Relaxed structures: MoGeSi

One point defect at a time was put into MoGeSi: Ge vacancy; Ge-on-Mo antisite. The perfect cell has 27 atoms. Its lattice was held, and the atoms relaxed.

A neutral Ge vacancy in MoGeSi (I4mm), 27-atom cell, relaxed in PBE (Quantum ESPRESSO):
{"group": "I4mm", "cell": {"a": 9.825, "c": 8.081}, "sites": [["Ge", "8c", 0.1655, 0.1655, 0.1674], ["Ge", "8d", 0, 0.3259, 0.6638], ["Mo", "2a", 0, 0, 0.0038], ["Mo", "8c", 0.1715, 0.1715, 0.4932], ["Mo", "8d", 0, 0.335, 0.9968], ["Si", "2a", 0, 0, 0.3629], ["Si", "8c", 0.1617, 0.1617, 0.8343], ["Si", "8d", 0, 0.3344, 0.3365]]}
